Relaxed structures: Ag10In3SnSb2

One point defect at a time was put into Ag10In3SnSb2: In-on-Ag antisite (site 3 of 10); In vacancy (next to 12 Ag); Sb vacancy (next to 5 Ag, 2 In and 2 Sn). The perfect cell has 32 atoms. Its lattice was held, and the atoms relaxed.

Ag10In3SnSb2 (Pm), relaxed in r2SCAN:
{"group": "Pm", "cell": {"a": 8.507, "b": 4.288, "c": 9.266, "beta": 102.31}, "sites": [["Ag", "1a", 0.2446, 0, 0.786], ["Ag", "1a", 0.3454, 0, 0.2344], ["Ag", "1a", 0.7359, 0, 0.7943], ["Ag", "1a", 0.832, 0, 0.235], ["Ag", "1b", 0.092, 0.5, 0.2394], ["Ag", "1b", 0.285, 0.5, 0.0068], ["Ag", "1b", 0.4875, 0.5, 0.7827], ["Ag", "1b", 0.584, 0.5, 0.235], ["Ag", "1b", 0.789, 0.5, 0.0147], ["Ag", "1b", 0.8836, 0.5, 0.4459], ["In", "1a", 0.0386, 0, 0.0202], ["In", "1a", 0.1191, 0, 0.4831], ["In", "1a", 0.5359, 0, 0.0066], ["Sb", "1b", 0.3856, 0.5, 0.4693], ["Sb", "1b", 0.9832, 0.5, 0.7618], ["Sn", "1a", 0.6586, 0, 0.4847]]}

Ag10In3SnSb2 (Pm), relaxed in PBEsol:
{"group": "Pm", "cell": {"a": 8.353, "b": 4.245, "c": 9.151, "beta": 101.55}, "sites": [["Ag", "1a", 0.2477, 0, 0.7821], ["Ag", "1a", 0.345, 0, 0.2421], ["Ag", "1a", 0.741, 0, 0.7973], ["Ag", "1a", 0.829, 0, 0.2321], ["Ag", "1b", 0.0945, 0.5, 0.2387], ["Ag", "1b", 0.2833, 0.5, 0.0053], ["Ag", "1b", 0.4938, 0.5, 0.7853], ["Ag", "1b", 0.5786, 0.5, 0.2351], ["Ag", "1b", 0.7931, 0.5, 0.0153], ["Ag", "1b", 0.8784, 0.5, 0.4399], ["In", "1a", 0.0428, 0, 0.0201], ["In", "1a", 0.1121, 0, 0.4812], ["In", "1a", 0.5341, 0, 0.0083], ["Sb", "1b", 0.3822, 0.5, 0.4755], ["Sb", "1b", 0.9838, 0.5, 0.753], ["Sn", "1a", 0.6605, 0, 0.4887]]}

A neutral In-on-Ag antisite (site 3 of 10) in Ag10In3SnSb2 (Pm), 32-atom cell, relaxed in r2SCAN:
32
Lattice="0 -8.5758 0 8.4347 -4.2879 1.1046 -3.1345 4.2879 8.72" pbc="T T T"
Ag 1.601 -8.595 2.096
Sb -0.562 -6.432 2.063
Ag 1.601 -4.269 2.096
Sb -0.649 -2.144 2.202
Ag 3.639 -6.432 2.437
Ag 3.647 -2.144 2.453
Ag 5.687 -8.566 2.674
Ag 5.687 -4.298 2.674
Ag -0.734 -6.432 4.936
Sn 1.244 -4.259 4.867
Sn 1.244 -0.029 4.867
Ag -0.784 -2.144 5.015
Sb 3.475 -6.432 5.242
Sb 3.493 -2.144 5.288
In 5.821 -8.629 5.42
In 5.821 -4.235 5.42
Ag -0.98 -4.326 6.864
Ag -0.98 0.038 6.864
Ag 1.141 -6.432 7.103
Ag 1.097 -2.144 7.135
Ag 3.136 -4.268 7.398
Ag 3.136 -0.02 7.398
Ag 5.281 -2.144 7.616
In 5.295 -6.432 7.68
Ag -1.275 2.144 8.818
Ag -1.266 -2.144 8.868
In 0.806 -4.308 9.157
In 0.806 0.02 9.157
Ag 2.885 -2.144 9.431
Ag 2.926 -6.432 9.456
In 5.013 -4.177 9.689
In 5.013 -0.111 9.689

A neutral In-on-Ag antisite (site 3 of 10) in Ag10In3SnSb2 (Pm), 32-atom cell, relaxed in PBEsol:
32
Lattice="0 -8.4908 0 8.2755 -4.2454 1.1347 -3.0329 4.2454 8.634" pbc="T T T"
Ag 1.557 -8.505 2.059
Sb -0.558 -6.368 2.126
Ag 1.557 -4.231 2.059
Sb -0.612 -2.123 2.231
Ag 3.533 -6.368 2.403
Ag 3.551 -2.123 2.43
Ag 5.548 -8.474 2.706
Ag 5.548 -4.262 2.706
Sn 1.235 -4.221 4.799
Sn 1.235 -0.024 4.799
Ag -0.675 -6.368 4.959
Ag -0.732 -2.123 5.007
Sb 3.47 -6.368 5.163
Sb 3.488 -2.123 5.222
In 5.777 -8.546 5.422
In 5.777 -4.19 5.422
Ag -0.928 -4.273 6.831
Ag -0.928 0.028 6.831
Ag 1.193 -6.368 7.059
Ag 1.143 -2.123 7.076
Ag 3.14 -4.227 7.288
Ag 3.14 -0.018 7.288
Ag 5.195 -2.123 7.586
In 5.206 -6.368 7.653
Ag -1.229 2.123 8.734
Ag -1.241 -2.123 8.774
In 0.854 -4.265 9.068
In 0.854 0.019 9.068
Ag 2.929 -6.368 9.417
Ag 2.872 -2.123 9.371
In 4.925 -4.132 9.64
In 4.925 -0.113 9.64

A neutral Sb vacancy (next to 5 Ag, 2 In and 2 Sn) in Ag10In3SnSb2 (Pm), 32-atom cell, relaxed in r2SCAN:
31
Lattice="0 -8.5758 0 8.4347 -4.2879 1.1046 -3.1345 4.2879 8.72" pbc="T T T"
Sb -0.691 -6.432 2.088
Sb -0.481 -2.144 2.115
Ag 1.628 -8.55 2.16
Ag 1.628 -4.313 2.16
Ag 3.649 -6.432 2.49
Ag 3.662 -2.144 2.463
Ag 5.681 -8.562 2.708
Ag 5.681 -4.301 2.708
Ag -0.845 -6.432 4.947
Sn 1.316 -4.381 4.951
Ag -0.674 -2.144 4.964
Sn 1.316 0.093 4.951
Sb 3.514 -2.144 5.319
In 5.67 -8.419 5.48
In 5.67 -4.445 5.48
Ag -1.014 -4.279 6.85
Ag -1.014 -0.008 6.85
Ag 1.202 -6.432 7.025
Ag 1.093 -2.144 7.157
Ag 3.157 -4.318 7.341
Ag 3.157 0.03 7.341
Ag 5.203 -6.432 7.546
Ag 5.282 -2.144 7.643
Ag -1.247 2.144 8.842
Ag -1.349 -2.144 8.854
In 0.809 -4.284 9.148
In 0.809 -0.004 9.148
Ag 2.915 -6.432 9.385
Ag 2.912 -2.144 9.457
In 5.021 -4.279 9.626
In 5.021 -0.009 9.626

A neutral Sb vacancy (next to 5 Ag, 2 In and 2 Sn) in Ag10In3SnSb2 (Pm), 32-atom cell, relaxed in PBEsol:
31
Lattice="0 -8.4908 0 8.2755 -4.2454 1.1347 -3.0329 4.2454 8.634" pbc="T T T"
Ag 1.554 -8.464 2.099
Ag 1.554 -4.272 2.099
Sb -0.697 -6.368 2.155
Sb -0.499 -2.123 2.173
Ag 3.545 -2.123 2.432
Ag 3.54 -6.368 2.483
Ag 5.559 -8.486 2.728
Ag 5.559 -4.25 2.728
Sn 1.342 -4.376 4.867
Sn 1.342 0.131 4.867
Ag -0.795 -6.368 4.953
Ag -0.591 -2.123 4.963
Sb 3.523 -2.123 5.245
In 5.637 -8.326 5.476
In 5.637 -4.41 5.476
Ag -0.936 -4.233 6.806
Ag -0.936 -0.012 6.806
Ag 1.207 -6.368 7.001
Ag 1.173 -2.123 7.096
Ag 3.149 -4.284 7.246
Ag 3.149 0.038 7.246
Ag 5.152 -6.368 7.529
Ag 5.179 -2.123 7.617
Ag -1.233 2.123 8.748
Ag -1.291 -2.123 8.751
In 0.849 -4.239 9.073
In 0.849 -0.006 9.073
Ag 2.905 -6.368 9.342
Ag 2.905 -2.123 9.417
In 4.941 -4.246 9.558
In 4.941 0.001 9.558
